Relaxed structures: ZrSi2

Films of ZrSi2 with (110) faces were cut to different thicknesses. Each has the bulk's composition, and bare surfaces. The in-plane lattice was held at the bulk's, and all atoms relaxed.

The (110) surface of ZrSi2 (Cmcm), 3.6 Å film, relaxed in PBEsol (VASP):
6
Lattice="3.6614 0 0 0 7.5131 0 0 0 15.8163" pbc="T T F"
Zr 0.915 6.062 6.719
Si 2.746 4.046 7.137
Si 0.915 1.119 7.586
Si 2.746 7.293 8.23
Si 0.915 4.365 8.679
Zr 2.746 2.349 9.098

The (110) surface of ZrSi2 (Cmcm), 7.1 Å film, relaxed in PBEsol (VASP):
12
Lattice="3.6614 0 0 0 7.5131 0 0 0 19.3792" pbc="T T F"
Zr 0.915 6.014 6.676
Si 2.746 4.048 7.151
Si 0.915 1.194 7.522
Si 2.746 7.279 8.072
Si 0.915 4.42 8.772
Zr 2.746 2.332 9.31
Zr 0.915 6.978 10.069
Si 2.746 4.89 10.608
Si 0.915 2.031 11.307
Si 2.746 0.603 11.857
Si 0.915 5.262 12.228
Zr 2.746 3.296 12.703

The (110) surface of ZrSi2 (Cmcm), 10.7 Å film, relaxed in PBEsol (VASP):
18
Lattice="3.6614 0 0 0 7.5131 0 0 0 22.942" pbc="T T F"
Zr 0.915 6.003 6.689
Si 2.746 4.055 7.156
Si 0.915 1.228 7.51
Si 2.746 7.31 8.041
Si 0.915 4.418 8.792
Zr 2.746 2.343 9.318
Zr 0.915 6.953 10.055
Si 2.746 4.889 10.623
Si 0.915 2.111 11.276
Si 2.746 0.584 11.666
Si 0.915 5.32 12.319
Zr 2.746 3.256 12.887
Zr 0.915 0.353 13.624
Si 2.746 5.791 14.15
Si 0.915 2.899 14.901
Si 2.746 1.468 15.432
Si 0.915 6.153 15.786
Zr 2.746 4.205 16.253

The (110) surface of ZrSi2 (Cmcm), 14.3 Å film, relaxed in PBEsol (VASP):
24
Lattice="3.6614 0 0 0 7.5131 0 0 0 26.5049" pbc="T T F"
Zr 0.915 6.018 6.693
Si 2.746 4.067 7.15
Si 0.915 1.245 7.491
Si 2.746 7.334 8.044
Si 0.915 4.429 8.788
Zr 2.746 2.354 9.314
Zr 0.915 6.95 10.056
Si 2.746 4.894 10.61
Si 0.915 2.112 11.265
Si 2.746 0.589 11.654
Si 0.915 5.329 12.337
Zr 2.746 3.268 12.883
Zr 0.915 0.326 13.622
Si 2.746 5.778 14.168
Si 0.915 3.005 14.851
Si 2.746 1.483 15.24
Si 0.915 6.213 15.895
Zr 2.746 4.157 16.449
Zr 0.915 1.24 17.191
Si 2.746 6.679 17.717
Si 0.915 3.773 18.461
Si 2.746 2.35 19.014
Si 0.915 7.041 19.355
Zr 2.746 5.089 19.812
